Relaxed structures: NiCuAl2

In NiCuAl2, one Cu atom in 8 was replaced by Zn, Cd or Pt. All runs used one cell of 32 atoms, in which the atoms and the lattice relaxed.

NiCuAl2 (P4/mmm), relaxed in PBE (VASP):
{"group": "P4/mmm", "cell": {"a": 2.923, "c": 5.938}, "sites": [["Al", "2g", 0, 0, 0.2617], ["Cu", "1c", 0.5, 0.5, 0], ["Ni", "1d", 0.5, 0.5, 0.5]]}

Zn substituting for Cu in NiCuAl2 (P4/mmm), 1 in 8, relaxed in PBE (VASP):
{"group": "I4/mmm", "cell": {"a": 8.297, "c": 11.888}, "sites": [["Al", "16n", 0, 0.2487, 0.3694], ["Al", "16n", 0, 0.2544, 0.1329], ["Cu", "2b", 0, 0, 0.5], ["Cu", "4c", 0, 0.5, 0], ["Cu", "8h", 0.2497, 0.2497, 0], ["Ni", "4d", 0, 0.5, 0.25], ["Ni", "4e", 0, 0, 0.2474], ["Ni", "8f", 0.25, 0.25, 0.25], ["Zn", "2a", 0, 0, 0]]}

Cd substituting for Cu in NiCuAl2 (P4/mmm), 1 in 8, relaxed in PBE (VASP):
{"group": "I4/mmm", "cell": {"a": 8.323, "c": 12.031}, "sites": [["Al", "16n", 0, 0.2482, 0.3696], ["Al", "16n", 0, 0.2595, 0.1364], ["Cd", "2a", 0, 0, 0], ["Cu", "2b", 0, 0, 0.5], ["Cu", "4c", 0, 0.5, 0], ["Cu", "8h", 0.2495, 0.2495, 0.5], ["Ni", "4d", 0, 0.5, 0.25], ["Ni", "4e", 0, 0, 0.2484], ["Ni", "8f", 0.25, 0.25, 0.25]]}

Pt substituting for Cu in NiCuAl2 (P4/mmm), 1 in 8, relaxed in PBE (VASP):
{"group": "I4/mmm", "cell": {"a": 8.293, "c": 11.906}, "sites": [["Al", "16n", 0, 0.2508, 0.3691], ["Al", "16n", 0, 0.2513, 0.1322], ["Cu", "2b", 0, 0, 0.5], ["Cu", "4c", 0, 0.5, 0], ["Cu", "8h", 0.248, 0.248, 0.5], ["Ni", "4d", 0, 0.5, 0.25], ["Ni", "4e", 0, 0, 0.2535], ["Ni", "8f", 0.25, 0.25, 0.25], ["Pt", "2a", 0, 0, 0]]}
